Relaxed structures: CdZn5O6

Biaxial strain was applied to CdZn5O6 in the (010) plane. Positive strain is tensile. Indices refer to the conventional cell of the ordered crystal (Cm). The atoms and the rest of the lattice relaxed, so that the only stress is the imposed one.

CdZn5O6 (Cm), -1.5% biaxial strain in the (010) plane, relaxed in PBE (GPAW):
{"group": "Cm", "cell": {"a": 12.069, "b": 3.382, "c": 7.803, "beta": 104.68}, "sites": [["Cd", "2a", 0.4454, 0, 0.8914], ["O", "2a", 0.0228, 0.5, 0.1774], ["O", "2a", 0.0779, 0.5, 0.7452], ["O", "2a", 0.1869, 0, 0.4834], ["O", "2a", 0.2371, 0, 0.0943], ["O", "2a", 0.3339, 0.5, 0.8084], ["O", "2a", 0.4035, 0.5, 0.428], ["Zn", "2a", 0.0586, 0, 0.6028], ["Zn", "2a", 0.1137, 0, 0.227], ["Zn", "2a", 0.2186, 0.5, 0.9468], ["Zn", "2a", 0.2745, 0.5, 0.5498], ["Zn", "2a", 0.3876, 0, 0.2847]]}

CdZn5O6 (Cm), -3% biaxial strain in the (010) plane, relaxed in PBE (GPAW):
{"group": "Cm", "cell": {"a": 11.885, "b": 3.443, "c": 7.684, "beta": 104.68}, "sites": [["Cd", "2a", 0.4438, 0, 0.8913], ["O", "2a", 0.0254, 0.5, 0.1804], ["O", "2a", 0.0773, 0.5, 0.7413], ["O", "2a", 0.1894, 0, 0.4856], ["O", "2a", 0.2365, 0, 0.0909], ["O", "2a", 0.3359, 0.5, 0.8105], ["O", "2a", 0.4029, 0.5, 0.4242], ["Zn", "2a", 0.0584, 0, 0.6043], ["Zn", "2a", 0.1125, 0, 0.2267], ["Zn", "2a", 0.218, 0.5, 0.9487], ["Zn", "2a", 0.2731, 0.5, 0.549], ["Zn", "2a", 0.3874, 0, 0.2865]]}

CdZn5O6 (Cm), -4.5% biaxial strain in the (010) plane, relaxed in PBE (GPAW):
{"group": "Cm", "cell": {"a": 11.701, "b": 3.507, "c": 7.565, "beta": 104.68}, "sites": [["Cd", "2a", 0.4421, 0, 0.8913], ["O", "2a", 0.0283, 0.5, 0.1837], ["O", "2a", 0.0766, 0.5, 0.737], ["O", "2a", 0.1922, 0, 0.4881], ["O", "2a", 0.2358, 0, 0.087], ["O", "2a", 0.3382, 0.5, 0.8128], ["O", "2a", 0.4021, 0.5, 0.4199], ["Zn", "2a", 0.0581, 0, 0.6059], ["Zn", "2a", 0.1112, 0, 0.2265], ["Zn", "2a", 0.2173, 0.5, 0.9506], ["Zn", "2a", 0.2715, 0.5, 0.5483], ["Zn", "2a", 0.3871, 0, 0.2884]]}

CdZn5O6 (Cm), -4.5% biaxial strain in the (010) plane, other dimensions held, relaxed in PBE (GPAW):
{"group": "Cm", "cell": {"a": 11.701, "b": 3.325, "c": 7.565, "beta": 104.68}, "sites": [["Cd", "2a", 0.4476, 0, 0.8933], ["O", "2a", 0.0235, 0.5, 0.1825], ["O", "2a", 0.0785, 0.5, 0.7405], ["O", "2a", 0.1894, 0, 0.4842], ["O", "2a", 0.2356, 0, 0.0913], ["O", "2a", 0.3358, 0.5, 0.8111], ["O", "2a", 0.4027, 0.5, 0.4254], ["Zn", "2a", 0.058, 0, 0.6009], ["Zn", "2a", 0.1122, 0, 0.2262], ["Zn", "2a", 0.218, 0.5, 0.9482], ["Zn", "2a", 0.2743, 0.5, 0.5506], ["Zn", "2a", 0.385, 0, 0.2852]]}
